Relaxed structures: In3Ga2AlN6

The amount of Zn in In3Ga2AlN6 was varied, by putting it in place of one In atom (site 1 of 3) in cells of 36 and 24 atoms. In each cell the atoms and the lattice relaxed.

In3Ga2AlN6 (P3m1), relaxed in PBEsol (VASP):
{"group": "P3m1", "cell": {"a": 3.34, "c": 16.441}, "sites": [["Al", "1a", 0, 0, 0.5054], ["Ga", "1a", 0, 0, 0.1727], ["Ga", "1c", "2/3", "1/3", 0.6565], ["In", "1a", 0, 0, 0.8235], ["In", "1c", "2/3", "1/3", 0.0047], ["In", "1c", "2/3", "1/3", 0.3402], ["N", "1a", 0, 0, 0.2898], ["N", "1a", 0, 0, 0.62], ["N", "1a", 0, 0, 0.9538], ["N", "1c", "2/3", "1/3", 0.137], ["N", "1c", "2/3", "1/3", 0.4729], ["N", "1c", "2/3", "1/3", 0.7735]]}

Zn substituting for In (site 1 of 3) in In3Ga2AlN6 (P3m1), 11.1% Zn, spin-polarized, relaxed in PBEsol (VASP):
{"group": "P31m", "cell": {"a": 5.739, "c": 16.402}, "sites": [["Al", "3c", 0, 0.3285, 0.5022], ["Ga", "1a", 0, 0, 0.6541], ["Ga", "2b", "1/3", "2/3", 0.6533], ["Ga", "3c", 0, 0.3288, 0.1763], ["In", "1a", 0, 0, 0.0051], ["In", "2b", "1/3", "2/3", 0.0076], ["In", "2b", "1/3", "2/3", 0.3404], ["In", "3c", 0, 0.3341, 0.8234], ["N", "1a", 0, 0, 0.1361], ["N", "1a", 0, 0, 0.469], ["N", "1a", 0, 0, 0.7725], ["N", "2b", "1/3", "2/3", 0.1394], ["N", "2b", "1/3", "2/3", 0.4722], ["N", "2b", "1/3", "2/3", 0.7717], ["N", "3c", 0, 0.3158, 0.2929], ["N", "3c", 0, 0.3327, 0.6183], ["N", "3c", 0, 0.3351, 0.9536], ["Zn", "1a", 0, 0, 0.3436]]}

Zn substituting for In (site 1 of 3) in In3Ga2AlN6 (P3m1), 16.7% Zn, spin-polarized, relaxed in PBEsol (VASP):
24
Lattice="3.3135 0 0 -1.6567 2.8696 0 0 0 32.5797" pbc="T T T"
In 1.657 0.957 0.249
N 1.657 0.957 2.402
Ga 0 0 3.04
N 0 0 4.96
Zn 1.657 0.957 5.574
N 1.657 0.957 7.597
Al 0 0 8.017
N 0 0 9.952
Ga 1.657 0.957 10.495
N 1.657 0.957 12.45
In 0 0 13.284
N 0 0 15.427
In 1.657 0.957 16.285
N 1.657 0.957 18.457
Ga 0 0 19.054
N 0 0 20.977
In 1.657 0.957 21.825
N 1.657 0.957 24.005
Al 0 0 24.548
N 0 0 26.433
Ga 1.657 0.957 27.044
N 1.657 0.957 28.966
In 0 0 29.822
N 0 0 31.948
